Relaxed structures: KCrF3

In KCrF3, a fraction x of the Cr atoms was replaced by Mg. Every composition used one cell of 10 atoms with 2 of these sites, and the atoms and the lattice relaxed.

KCrF3 (C2/m), spin-polarized, relaxed in PBE (GPAW) (doubtful):
{"group": "C2/m", "cell": {"a": 7.956, "b": 8.811, "c": 5.89, "beta": 132.42}, "sites": [["Cr", "2c", 0, 0, 0.5], ["Cr", "2d", 0, 0.5, 0.5], ["F", "4h", 0, 0.2751, 0.5], ["F", "4i", 0.2072, 0, 0.4147], ["F", "4i", 0.2365, 0.5, 0.0511], ["K", "4g", 0, 0.2478, 0]]}
